Relaxed structures: Te

In pure Te, every Te atom was replaced by S or Se. Each began in the structure of Te, and the atoms and the lattice relaxed within its symmetry.

Te (C2/m), unstable to distortion according to a learned potential, relaxed in PBE (Quantum ESPRESSO) (doubtful):
{"group": "C2/m", "cell": {"a": 7.698, "b": 4.458, "c": 5.728, "beta": 90.04}, "sites": [["Te", "2a", 0, 0, 0], ["Te", "4i", 0.1792, 0.5, 0.6656]]}
